MgCoCuZn (Pmmm)

MgCoCuZn was derived from MgRhCuZn (Pmmm) by replacing Rh by Co.

The geometry is from r2SCAN (VASP, 500 eV cutoff) under symmetry constraints. Single-point runs followed with RPA@r2SCAN (VASP). Values from PBEsol (Quantum ESPRESSO) and the machine-learned potential SevenNet-l3i5 follow a separate relaxation.

Computing times, on virtual CPUs of a shared Intel Xeon server
Method | k-points | One run
r2SCAN (VASP) | 10×9×9 | not given
PBEsol (Quantum ESPRESSO) | 10×9×9 | 2.4 min on 2 CPUs
RPA@r2SCAN (VASP) | n/a | not given
SevenNet-l3i5 | n/a | under 1 s on 1 CPU
PBEsol+DMFT (w2dynamics) | 14×12×12 | not given
One run is the wall time to compute the 4-atom cell from scratch, at fixed geometry with those k-points, plus any analysis of its bands, orbitals and charges, which differs between methods. The RPA's time for a cell covers about twenty starts of its program, on the primitive cell and several k-meshes, which count as one run. DMFT's k-points and times are for primitive cells, which can have fewer atoms, and one run covers its bands and all the iterations of its loop.

The properties listed below are for a state with no moment on Co. The RPA's numerical error is about 5 meV per atom in a crystal with a clear gap and 15 in one without, or at times three times that, so it doesn't resolve smaller differences. Its formation energies count from magnetic elements whose own energies can be 0.1 to 0.2 eV per atom off. The Fermi velocity is from interpolated bands, which at times puts it 10 to 20% too low. The density of states is a broadened average over interpolated bands, and can be 20% or more from the value at the Fermi level itself. A review of the runs doubts the volume per atom, density of states, mean Fermi velocity and formation energy from r2SCAN (VASP), as a missing or small moment may come from starting with too little spin, or none.

The crystal is orthorhombic (Pmmm). Its primitive cell in extended XYZ format, in Å:
4
Lattice="3.3897 0 0 0 3.8543 0 0 0 3.9108" pbc="T T T"
Mg 0 0 0
Cu 1.695 1.927 0
Zn 0 1.927 1.955
Co 1.695 0 1.955

Formation energy (eV/atom): r2SCAN gives 0.067, PBEsol gives 0.021, RPA@r2SCAN gives 0.019, SevenNet-l3i5 gives −0.021
Volume per atom (Å³): r2SCAN gives 12.77, PBEsol gives 12.59, SevenNet-l3i5 gives 13.37
Bulk modulus (GPa): SevenNet-l3i5 gives 110
Density of states at E_F (states/eV per atom): r2SCAN gives 0.50, PBEsol gives 0.51
Mean Fermi velocity (10⁵ m/s): r2SCAN gives 3.5, PBEsol gives 3.6

It has no band gap in r2SCAN, and the states at the Fermi level are mainly Co d. Dynamical mean-field theory (PBEsol+DMFT in w2dynamics; U = 7.3 eV and J = 0.88 eV on Co d) describes the paramagnet at 600 K. Such results depend on U and J. The paramagnet is a Fermi liquid. It has a mass enhancement of 1.6 and no large unscreened d moment.

At 0 K, SevenNet-l3i5 finds no imaginary vibration in a supercell of 64 atoms. In r2SCAN it is unstable against its elements.